Crystal record: PdAuSn (I4/mmm)

PdAuSn was modelled from CuAuSn (I4/mmm) by replacing Cu by Pd.

How was it computed?
PBEsol: plane-wave DFT (VASP), gave the structure
PET-OMAD-S: machine-learned potential, relaxed for itself

Computing times, on virtual CPUs of a shared server
Method | k-points | One run
PBEsol (VASP) | 9×9×9 | 2.8 min on 1 CPU
r2SCAN+rVV10 (VASP) | 9×9×9 | 12 min on 2 CPUs
PET-OMAD-S | n/a | under 1 s on 1 CPU
One run is the wall time to compute the 6-atom cell from scratch, at fixed geometry with those k-points, plus any analysis of its bands, orbitals and charges, which differs between methods.

The thermal expansion is from quasi-harmonic theory to first order, for the perfect crystal. Against 85 measured crystals, PBEsol's mean coefficient was typically 8% off in insulators and 12% in metals, mostly too low, and one time in ten a quarter off or more. The phonons were computed in supercells, with k-meshes of their own and a smearing of 0.3 eV. The learned potential's expansion is only a rough guide: typically 10% off PBEsol's, and at times a third or more. A metal's electrons add a small part, which the learned potential leaves out. The heat capacity is that of harmonic phonons and any free electrons at the static lattice, with the work of expansion. Against 97 measured crystals, PBEsol's heat capacity was typically 1.5% off, and one time in ten 5% or more.

Where are the atoms?
The crystal is tetragonal (I4/mmm). Its primitive cell in POSCAR format:
PdAuSn
1.0
0 -4.0916 0
-4.0916 0 0
2.0458 -2.0458 -6.629
Pd Sn Au
2 2 2
Direct
0 0.5 0
0.5 0 0
0.6485 0.3515 0.7029
0.3515 0.6485 0.2971
0.8529 0.1471 0.2942
0.1471 0.8529 0.7058

What does the calculation predict?
Property | Method and value
Formation energy (eV/atom) | PBEsol gives −0.334, PET-OMAD-S gives −0.320
Volume per atom (Å³) | PBEsol gives 18.50, PET-OMAD-S gives 18.44
Mean linear thermal expansion coefficient at 300 K (10⁻⁶/K) | PBEsol gives 13.8, PET-OMAD-S gives 16.5
Heat capacity at constant pressure at 300 K (J/(K·mol of atoms)) | PBEsol gives 25.4, PET-OMAD-S gives 25.3

It has no band gap in PBEsol.

What is known of its stability?
At 0 K, PBEsol finds no imaginary vibration at the zone centre.